Sn2GeTe3S2Se (P3m1)

Sn2GeTe3S2Se was modelled from Sn2PtS5Se (P3m1; itself made from SnS2 by substitution) by replacing 60% of the S by Te in an ordered pattern, then replacing Pt by Ge.

We optimised the atoms and lattice with plane-wave PBE+D3(BJ) in GPAW, keeping the symmetry. We then ran r2SCAN+rVV10 (VASP) on the result.

Computing times, on virtual CPUs of a shared server
Method | k-points | One run
PBE+D3(BJ) (GPAW) | 10×10×2 | 2.3 min on 2 CPUs
r2SCAN+rVV10 (VASP) | 10×10×2 | not given
HSE06 (VASP) | 5×5×1 | not given
One run is the wall time to compute the 9-atom cell from scratch, at fixed geometry with those k-points, plus any analysis of its bands, orbitals and charges, which differs between methods.

A machine-learned potential finds that this structure, once disturbed, distorts and gains at least 13 meV per atom. The density of states is a broadened average over interpolated bands, and can be 20% or more from the value at the Fermi level itself. The formation energy's elemental references include the S8 molecule.

{"space_group": "P3m1 (No. 156)", "abc_angstrom": [3.966, 3.966, 16.436], "angles": [90, 90, 120], "sites": [["Te", "1b", 0.3333, 0.6667, 0.1236], ["S", "1c", 0.6667, 0.3333, 0.24], ["Te", "1b", 0.3333, 0.6667, 0.4202], ["S", "1c", 0.6667, 0.3333, 0.5593], ["Te", "1b", 0.3333, 0.6667, 0.7583], ["Se", "1c", 0.6667, 0.3333, 0.9148], ["Sn", "1a", 0, 0, 0.0109], ["Sn", "1a", 0, 0, 0.6481], ["Ge", "1a", 0, 0, 0.3249]]}

Method | Formation energy (eV/atom) | Volume per atom (Å³) | Density of states at E_F (states/eV per atom)
PBE+D3(BJ) | −0.159 | 24.87 | 0.48
r2SCAN+rVV10 | n/a | n/a | 0.39

It has no band gap in PBE+D3(BJ), and the states at the Fermi level are mainly Te p and S p.